AsSBr (P-1)

The starting structure is a calculated one from the Alexandria database (agm005585813).

rVV10: plane-wave DFT (our DFT code), gave the structure
HSE06+D3(BJ): hybrid DFT (VASP), at the rVV10 geometry
MN15: hybrid DFT (VASP), at the rVV10 geometry

Computing times, on virtual CPUs of a shared AMD EPYC server
Method | k-points | One run
rVV10 (our DFT code) | 7×4×4 | 37 s on 1 CPU
MN15 (VASP) | 4×2×2 | not given
HSE06+D3(BJ) (VASP) | 4×2×2 | not given
RPA@r2SCAN (VASP) | n/a | not given
One run is the wall time to compute the 6-atom cell from scratch, at fixed geometry with those k-points, plus any analysis of its bands, orbitals and charges, which differs between methods. The RPA's time for a cell covers about twenty starts of its program, on the primitive cell and several k-meshes, which count as one run.

The MN15 k-mesh misses a band edge, which was reached by a step of 0.19 eV along the rVV10 bands. The formation energy's elemental references include the Br2 molecule and the S8 molecule. MN15 is a global hybrid meta-GGA of the Minnesota family, with many parameters that were fitted to molecules. MN15 typically makes a semiconductor's gap 1.1 eV too wide.

The crystal is triclinic (P-1). Its primitive cell in extended XYZ format, in Å:
6
Lattice="3.7695 -0.1681 0.0701 0.3517 6.5705 -0.4291 1.8544 1.572 6.1784" pbc="T T T"
S 2.075 4.439 1.475
S 3.9 3.536 4.344
As 1.953 2.579 2.97
As 4.022 5.395 2.849
Br 2.12 6.788 4.516
Br 3.856 1.187 1.303

As has 3 Br at 2.83 to 3.08 and 3 S at 2.39 to 2.57 Å.

Property | Method and value
Band gap (eV) | rVV10 gives 1.19, HSE06+D3(BJ) gives 1.83, MN15 gives 3.30
Formation energy (eV/atom) | rVV10 gives −0.479
Volume per atom (Å³) | rVV10 gives 25.88
Harmonic-mean electron mass (m_e) | rVV10 gives 0.332
Harmonic-mean hole mass (m_e) | rVV10 gives 1.00
Highest TO phonon at Γ (cm⁻¹) | rVV10 gives 309

In rVV10 the gap is indirect; the valence edge is mainly S p and Br p; the conduction edge is mainly As p. VdW-DF2 in the program VASP has no result, as it relaxes the parent to another structure. r2SCAN+D3(BJ) in our DFT code has no result, as it relaxes the parent to another structure. The cohesive energies that follow leave out zero-point motion and spin-orbit coupling. Auxiliary-field quantum Monte Carlo (AFQMC, in our DFT code with VASP) gives a cohesive energy of 2.73 ± 0.08 eV/atom at the rVV10 geometry, while PBEsol gives 3.08, r2SCAN gives 2.65, Hartree-Fock gives 0.62 and the RPA on Hartree-Fock's orbitals gives 2.15.

At 0 K, rVV10 finds it unstable against strain. The RPA's numerical error is about 5 meV per atom in a crystal with a clear gap and 15 in one without, or at times three times that, so it doesn't resolve smaller differences. In RPA@r2SCAN (VASP), at the rVV10 geometry and so with some strain energy, this crystal's formation energy from the elements is −0.348 eV/atom.